Relaxed structures: Nb4Rh

Films of Nb4Rh were cut with (0001), (11-20) or (10-11) faces. Each has the bulk's composition, and bare surfaces. Indices refer to the conventional cell of the ordered crystal (R-3m). On the cubic axes of the simpler crystal in which Nb and Rh aren't told apart, (0001) is of the type {111}, (11-20) is of the type {110} and (10-11) is of the type {411}. The in-plane lattice was held at the bulk's, and all atoms relaxed.

The (0001) surface of Nb4Rh (R-3m), 13.8 Å film, relaxed in r2SCAN:
15
Lattice="4.6058 0 0 -2.3029 3.9887 0 0 0 25.9268" pbc="T T F"
Nb 0 0 6.668
Nb 0 2.659 7.576
Rh 2.303 1.33 8.271
Nb 0 0 9.191
Nb 0 2.659 10.203
Nb 2.303 1.33 11.056
Nb 0 0 12.028
Rh 0 2.659 12.963
Nb 2.303 1.33 13.899
Nb 0 0 14.871
Nb 0 2.659 15.724
Nb 2.303 1.33 16.735
Rh 0 0 17.656
Nb 0 2.659 18.351
Nb 2.303 1.33 19.259

The (0001) surface of Nb4Rh (R-3m), 13.8 Å film, relaxed in PBEsol:
15
Lattice="4.57 0 0 -2.285 3.9577 0 0 0 25.9268" pbc="T T F"
Nb 0 0 6.715
Nb 0 2.638 7.609
Rh 2.285 1.319 8.304
Nb 0 0 9.231
Nb 0 2.638 10.226
Nb 2.285 1.319 11.079
Nb 0 0 12.04
Rh 0 2.638 12.963
Nb 2.285 1.319 13.887
Nb 0 0 14.848
Nb 0 2.638 15.701
Nb 2.285 1.319 16.696
Rh 0 0 17.622
Nb 0 2.638 18.318
Nb 2.285 1.319 19.212

The (11-20) surface of Nb4Rh (R-3m), 9.1 Å film, relaxed in r2SCAN:
20
Lattice="7.0574 -0.0026 0 -1.044 5.2445 0 0 0 19.8549" pbc="T T F"
Nb 4.837 0.581 6.538
Nb 0.387 1.558 6.505
Nb 5.626 3.684 6.505
Nb 1.177 4.661 6.538
Rh 3.007 2.621 6.722
Rh 0 0 8.786
Nb 2.61 1.012 8.761
Nb 5.26 2.087 8.775
Nb 0.753 3.155 8.775
Nb 3.404 4.23 8.761
Nb 4.804 0.532 11.08
Nb 0.397 1.609 11.094
Rh 3.007 2.621 11.069
Nb 5.616 3.633 11.094
Nb 1.21 4.71 11.08
Rh 0 0 13.133
Nb 2.62 1.063 13.35
Nb 5.228 2.038 13.317
Nb 0.786 3.204 13.317
Nb 3.394 4.179 13.35

The (11-20) surface of Nb4Rh (R-3m), 9.1 Å film, relaxed in PBEsol:
20
Lattice="7.0003 0.0001 0 -1.0336 5.2011 0 0 0 19.8549" pbc="T T F"
Nb 0.387 1.544 6.535
Nb 5.58 3.657 6.535
Nb 4.797 0.568 6.565
Nb 1.17 4.633 6.565
Rh 2.983 2.601 6.734
Rh 0 0 8.791
Nb 2.587 1.008 8.774
Nb 5.214 2.074 8.783
Nb 0.752 3.127 8.783
Nb 3.38 4.194 8.774
Nb 4.769 0.526 11.072
Nb 0.397 1.593 11.081
Rh 2.983 2.601 11.064
Nb 5.57 3.608 11.081
Nb 1.197 4.675 11.072
Rh 0 0 13.121
Nb 2.596 1.057 13.32
Nb 5.187 2.032 13.29
Nb 0.78 3.169 13.29
Nb 3.371 4.145 13.32

The (10-11) surface of Nb4Rh (R-3m), 11.4 Å film, relaxed in r2SCAN:
15
Lattice="4.6058 0 0 -2.3029 4.8261 0 0 0 23.649" pbc="T T F"
Nb 0 1.567 6.77
Nb 2.303 3.95 7.246
Rh 2.303 1.192 7.99
Nb 0 3.32 8.701
Nb 0 0.567 9.576
Nb 2.303 2.725 10.234
Nb 2.303 0.031 11.087
Rh 0 2.201 11.825
Nb 2.303 4.371 12.562
Nb 2.303 1.677 13.415
Nb 0 3.835 14.073
Nb 0 1.082 14.948
Rh 2.303 3.21 15.659
Nb 2.303 0.451 16.403
Nb 0 2.834 16.879

The (10-11) surface of Nb4Rh (R-3m), 11.4 Å film, relaxed in PBEsol:
15
Lattice="4.57 0 0 -2.285 4.7853 0 0 0 23.649" pbc="T T F"
Nb 0 1.566 6.798
Nb 2.285 3.895 7.284
Rh 2.285 1.172 8.017
Nb 0 3.283 8.733
Nb 0 0.56 9.583
Nb 2.285 2.698 10.252
Nb 2.285 0.033 11.09
Rh 0 2.182 11.825
Nb 2.285 4.331 12.559
Nb 2.285 1.666 13.397
Nb 0 3.804 14.066
Nb 0 1.081 14.916
Rh 2.285 3.192 15.632
Nb 2.285 0.469 16.365
Nb 0 2.799 16.851
